Relaxed structures from a DFT study of Cl on C's site in C (Fd-3m)

They can include metastable forms, forms that only their symmetry keeps from distorting, and reference structures, such as a clean host or a free molecule. Many lattices were held, and may come from another functional.

A supercell with the defect (63 C and 1 Cl atoms, charge +1), relaxed in r2SCAN:
64
Lattice="0 0 7.1222 0 -7.1222 0 7.1222 0 0" pbc="T T T"
C 4.007 -6.673 0.441
C 2.232 -4.891 0.44
C 5.76 -4.851 0.445
C 0.449 -3.116 0.441
C 3.999 -3.123 0.443
C 2.271 -1.362 0.445
C 5.748 -1.375 0.412
Cl 0.252 -6.87 0.638
C 3.124 -5.786 1.332
C 1.336 -3.999 1.332
C 4.876 -3.985 1.337
C 3.138 -2.246 1.337
C 6.687 -2.227 1.325
C 4.896 -0.435 1.325
C 6.545 -5.597 1.468
C 1.525 -0.578 1.468
C 3.999 -4.89 2.23
C 2.232 -3.123 2.23
C 5.787 -3.104 2.226
C 4.018 -1.336 2.225
C 2.271 -6.677 2.252
C 5.748 -6.645 2.264
C 0.445 -4.851 2.252
C 0.478 -1.375 2.264
C 1.337 -5.785 3.121
C 4.87 -5.778 3.142
C 3.115 -4.007 3.117
C 6.675 -3.985 3.136
C 1.344 -2.252 3.142
C 4.901 -2.221 3.111
C 3.138 -0.447 3.136
C 6.687 -0.435 3.117
C 0.449 -6.673 4.006
C 3.999 -6.675 4.013
C 2.227 -4.895 4.007
C 5.782 -4.89 4.013
C 0.447 -3.123 4.013
C 4.008 -3.115 4.005
C 2.232 -1.34 4.013
C 5.787 -1.336 3.994
C 3.121 -5.79 4.891
C 6.68 -5.786 4.889
C 1.333 -4.001 4.891
C 4.895 -4.007 4.897
C 3.115 -2.227 4.897
C 6.675 -2.246 4.874
C 1.336 -0.442 4.889
C 4.876 -0.447 4.874
C 5.76 -6.677 5.741
C 0.445 -1.362 5.741
C 2.232 -6.673 5.781
C 0.449 -4.891 5.781
C 4.005 -4.895 5.785
C 2.227 -3.117 5.785
C 5.782 -3.123 5.78
C 3.999 -1.34 5.78
C 6.545 -0.578 6.487
C 1.426 -5.696 6.586
C 4.891 -5.785 6.675
C 3.121 -4.001 6.679
C 6.68 -3.999 6.676
C 4.87 -2.252 6.668
C 1.337 -2.231 6.675
C 3.124 -0.442 6.676

A supercell with the defect (215 C and 1 Cl atoms, charge +1), relaxed in r2SCAN:
216
Lattice="0 0 10.6834 0 -10.6834 0 10.6834 0 0" pbc="T T T"
C 4.016 -10.238 0.445
C 7.559 -10.234 0.441
C 5.786 -8.454 0.444
C 2.237 -8.447 0.441
C 9.315 -8.407 0.446
C 0.446 -6.668 0.445
C 4.013 -6.67 0.444
C 7.553 -6.662 0.445
C 2.229 -4.898 0.444
C 5.785 -4.898 0.444
C 9.346 -4.895 0.444
C 0.449 -3.124 0.441
C 4.021 -3.13 0.445
C 7.554 -3.13 0.44
C 2.278 -1.368 0.447
C 9.304 -1.378 0.409
C 5.788 -1.337 0.444
Cl 0.253 -10.433 0.638
C 3.13 -9.348 1.334
C 6.672 -9.343 1.336
C 1.335 -7.554 1.334
C 4.899 -7.563 1.336
C 8.427 -7.536 1.342
C 3.12 -5.785 1.336
C 6.671 -5.779 1.336
C 10.236 -5.78 1.337
C 1.34 -4.011 1.336
C 4.904 -4.012 1.336
C 8.456 -4.006 1.333
C 3.148 -2.256 1.341
C 6.677 -2.227 1.333
C 10.25 -2.232 1.324
C 4.903 -0.447 1.337
C 8.45 -0.434 1.324
C 10.1 -9.154 1.474
C 1.534 -0.581 1.475
C 5.788 -10.237 2.227
C 4.011 -8.454 2.227
C 7.551 -8.446 2.233
C 2.229 -6.673 2.226
C 5.785 -6.672 2.228
C 9.34 -6.659 2.233
C 0.447 -4.895 2.227
C 4.011 -4.899 2.228
C 7.566 -4.892 2.226
C 2.237 -3.132 2.233
C 5.792 -3.118 2.227
C 9.351 -3.114 2.222
C 4.025 -1.343 2.233
C 7.569 -1.332 2.222
C 2.28 -10.24 2.259
C 9.304 -10.202 2.27
C 0.444 -8.407 2.258
C 0.481 -1.378 2.269
C 1.338 -9.346 3.128
C 4.9 -9.346 3.119
C 8.424 -9.333 3.149
C 3.118 -7.565 3.116
C 6.669 -7.56 3.121
C 10.232 -7.536 3.147
C 1.337 -5.783 3.119
C 4.897 -5.786 3.118
C 8.453 -5.777 3.12
C 3.123 -4.014 3.121
C 6.679 -4.004 3.116
C 10.241 -4.006 3.117
C 1.35 -2.259 3.15
C 4.906 -2.23 3.12
C 8.463 -2.221 3.111
C 3.149 -0.451 3.148
C 6.677 -0.443 3.118
C 10.249 -0.434 3.124
C 0.45 -10.234 4.015
C 4.022 -10.238 4.021
C 7.553 -10.234 4.02
C 2.23 -8.454 4.01
C 5.785 -8.454 4.01
C 9.341 -8.446 4.023
C 0.445 -6.662 4.02
C 4.008 -6.676 4.007
C 7.565 -6.672 4.009
C 2.23 -4.899 4.01
C 5.788 -4.895 4.007
C 9.347 -4.892 4.008
C 0.45 -3.13 4.02
C 4.012 -3.119 4.009
C 7.57 -3.113 4.003
C 2.237 -1.343 4.023
C 5.792 -1.337 4.008
C 9.351 -1.332 4.004
C 3.12 -9.347 4.901
C 6.67 -9.345 4.904
C 10.237 -9.343 4.902
C 1.336 -7.563 4.9
C 4.896 -7.565 4.898
C 8.453 -7.56 4.904
C 3.118 -5.788 4.898
C 6.676 -5.784 4.898
C 10.238 -5.779 4.903
C 1.338 -4.013 4.904
C 4.899 -4.007 4.898
C 8.458 -4.004 4.894
C 3.124 -2.23 4.904
C 6.679 -2.226 4.894
C 10.241 -2.227 4.897
C 1.341 -0.446 4.902
C 4.904 -0.445 4.903
C 8.456 -0.443 4.897
C 2.23 -10.238 5.788
C 5.785 -10.238 5.788
C 9.346 -10.237 5.785
C 0.446 -8.454 5.788
C 4.008 -8.455 5.788
C 7.564 -8.454 5.789
C 2.228 -6.676 5.788
C 5.786 -6.675 5.787
C 9.346 -6.672 5.789
C 0.446 -4.898 5.788
C 4.008 -4.897 5.787
C 7.567 -4.895 5.785
C 2.23 -3.12 5.789
C 5.788 -3.117 5.785
C 9.347 -3.118 5.782
C 0.447 -1.337 5.785
C 4.011 -1.338 5.789
C 7.566 -1.337 5.782
C 1.338 -9.346 6.674
C 4.898 -9.347 6.675
C 8.454 -9.346 6.673
C 3.118 -7.565 6.676
C 6.676 -7.565 6.678
C 10.238 -7.563 6.675
C 1.336 -5.785 6.675
C 4.897 -5.786 6.677
C 8.456 -5.786 6.676
C 3.118 -4.008 6.678
C 6.676 -4.007 6.675
C 10.238 -4.012 6.67
C 1.337 -2.229 6.673
C 4.897 -2.227 6.676
C 8.453 -2.23 6.668
C 3.12 -0.445 6.675
C 6.671 -0.445 6.67
C 10.236 -0.447 6.67
C 9.34 -1.343 7.549
C 0.446 -10.238 7.558
C 4.013 -10.238 7.561
C 7.553 -10.238 7.552
C 2.228 -8.455 7.562
C 5.786 -8.455 7.566
C 9.347 -8.454 7.562
C 0.446 -6.67 7.56
C 4.007 -6.677 7.567
C 7.566 -6.676 7.566
C 2.228 -4.898 7.566
C 5.786 -4.897 7.565
C 9.346 -4.899 7.562
C 0.445 -3.13 7.552
C 4.008 -3.117 7.566
C 7.565 -3.119 7.562
C 2.229 -1.336 7.562
C 5.785 -1.338 7.562
C 3.131 -9.348 8.443
C 10.24 -9.348 8.443
C 1.336 -7.553 8.443
C 10.232 -2.256 8.426
C 8.426 -0.451 8.425
C 1.335 -0.443 8.443
C 6.673 -9.347 8.453
C 4.898 -7.565 8.456
C 8.458 -7.565 8.456
C 3.118 -5.786 8.456
C 6.676 -5.788 8.456
C 10.238 -5.785 8.454
C 1.336 -4.01 8.454
C 4.896 -4.008 8.456
C 8.453 -4.014 8.45
C 3.118 -2.225 8.456
C 6.669 -2.23 8.45
C 4.898 -0.445 8.454
C 2.237 -10.234 9.337
C 5.786 -10.238 9.344
C 9.314 -10.24 9.294
C 4.012 -8.455 9.345
C 7.564 -8.454 9.344
C 0.45 -8.447 9.337
C 2.228 -6.672 9.345
C 5.786 -6.676 9.346
C 9.347 -6.673 9.344
C 0.446 -4.898 9.344
C 4.008 -4.898 9.346
C 7.564 -4.899 9.344
C 2.23 -3.119 9.344
C 5.785 -3.12 9.344
C 9.34 -3.132 9.336
C 0.443 -1.368 9.296
C 4.011 -1.336 9.345
C 7.551 -1.343 9.336
C 10.099 -0.581 10.039
C 1.432 -9.252 10.142
C 4.9 -9.346 10.236
C 8.446 -9.346 10.235
C 3.131 -7.553 10.238
C 6.673 -7.563 10.237
C 10.24 -7.554 10.239
C 1.338 -5.783 10.236
C 4.898 -5.785 10.238
C 8.454 -5.783 10.237
C 3.12 -4.01 10.237
C 6.67 -4.013 10.236
C 10.237 -4.011 10.233
C 8.424 -2.259 10.224
C 1.337 -2.236 10.236
C 4.9 -2.229 10.237
C 3.13 -0.443 10.239
C 6.672 -0.446 10.233

A supercell with the defect (63 C and 1 Cl atoms, charge +1), relaxed in HSE06 with r2SCAN's correction to the forces for the k-mesh:
64
Lattice="0 0 7.0868 0 -7.0868 0 7.0868 0 0" pbc="T T T"
C 3.989 -6.639 0.437
C 2.222 -4.866 0.439
C 5.733 -4.827 0.438
C 0.449 -3.1 0.437
C 3.981 -3.107 0.439
C 2.262 -1.355 0.439
C 5.722 -1.366 0.41
Cl 0.25 -6.841 0.635
C 3.109 -5.754 1.326
C 1.331 -3.976 1.326
C 4.854 -3.963 1.33
C 3.122 -2.231 1.33
C 6.654 -2.213 1.318
C 4.872 -0.431 1.318
C 6.517 -5.572 1.456
C 1.515 -0.569 1.458
C 2.263 -6.64 2.241
C 3.983 -4.865 2.217
C 0.448 -4.827 2.239
C 2.224 -3.106 2.217
C 5.761 -3.089 2.212
C 4 -1.328 2.212
C 5.723 -6.613 2.25
C 0.476 -1.366 2.251
C 1.332 -5.753 3.106
C 4.847 -5.747 3.126
C 3.101 -3.984 3.101
C 6.643 -3.963 3.119
C 1.338 -2.238 3.126
C 4.877 -2.208 3.095
C 3.123 -0.443 3.119
C 6.654 -0.431 3.1
C 0.449 -6.639 3.984
C 3.982 -6.641 3.991
C 2.218 -4.87 3.986
C 5.756 -4.865 3.99
C 0.447 -3.107 3.991
C 3.99 -3.098 3.983
C 2.224 -1.333 3.99
C 5.761 -1.328 3.973
C 3.105 -5.758 4.868
C 6.646 -5.754 4.863
C 1.326 -3.98 4.868
C 4.871 -3.984 4.872
C 3.101 -2.214 4.872
C 6.642 -2.231 4.85
C 1.331 -0.438 4.864
C 4.853 -0.443 4.85
C 5.732 -6.64 5.71
C 5.756 -3.106 5.749
C 0.447 -1.355 5.71
C 3.982 -1.333 5.749
C 2.222 -6.64 5.75
C 0.447 -4.866 5.75
C 3.986 -4.87 5.754
C 2.218 -3.102 5.755
C 6.514 -0.569 6.458
C 4.867 -5.753 6.641
C 1.41 -5.675 6.563
C 3.105 -3.98 6.646
C 6.647 -3.976 6.641
C 1.331 -2.217 6.641
C 4.846 -2.238 6.634
C 3.109 -0.438 6.641

A supercell with the defect (63 C and 1 Cl atoms, charge +1), relaxed in PBEsol with r2SCAN's correction to the forces for the k-mesh:
64
Lattice="0 0 7.1099 0 -7.1099 0 7.1099 0 0" pbc="T T T"
C 4.003 -6.661 0.438
C 2.227 -4.885 0.444
C 5.75 -4.84 0.441
C 0.45 -3.108 0.438
C 3.993 -3.118 0.44
C 2.272 -1.36 0.442
C 5.742 -1.368 0.407
Cl 0.255 -6.858 0.634
C 3.121 -5.774 1.332
C 1.334 -3.988 1.332
C 4.868 -3.974 1.335
C 3.134 -2.241 1.335
C 6.678 -2.216 1.32
C 4.891 -0.431 1.321
C 6.531 -5.577 1.467
C 1.54 -0.577 1.475
C 3.996 -4.88 2.225
C 0.448 -4.84 2.248
C 2.232 -3.117 2.225
C 5.78 -3.096 2.218
C 4.016 -1.332 2.219
C 2.274 -6.663 2.251
C 5.743 -6.633 2.256
C 0.482 -1.368 2.257
C 1.337 -5.772 3.117
C 4.862 -5.765 3.137
C 3.111 -3.997 3.113
C 6.664 -3.974 3.13
C 1.344 -2.247 3.137
C 4.894 -2.215 3.105
C 3.135 -0.445 3.132
C 6.678 -0.431 3.108
C 0.451 -6.661 3.996
C 3.994 -6.663 4.005
C 2.225 -4.886 4.001
C 5.774 -4.88 4.003
C 0.448 -3.118 4.005
C 4.003 -3.108 3.996
C 2.232 -1.338 4.004
C 5.779 -1.332 3.983
C 3.114 -5.777 4.885
C 6.666 -5.774 4.878
C 1.331 -3.995 4.886
C 4.886 -3.997 4.888
C 3.11 -2.222 4.888
C 6.664 -2.241 4.864
C 1.334 -0.441 4.879
C 4.867 -0.445 4.863
C 5.748 -6.663 5.725
C 0.446 -1.36 5.726
C 2.228 -6.667 5.771
C 0.445 -4.885 5.771
C 3.998 -4.886 5.774
C 2.224 -3.112 5.775
C 5.774 -3.117 5.767
C 3.995 -1.338 5.767
C 6.523 -0.577 6.459
C 1.415 -5.696 6.583
C 4.882 -5.772 6.662
C 3.113 -3.995 6.668
C 6.667 -3.988 6.664
C 1.335 -2.224 6.664
C 4.861 -2.247 6.655
C 3.12 -0.441 6.664
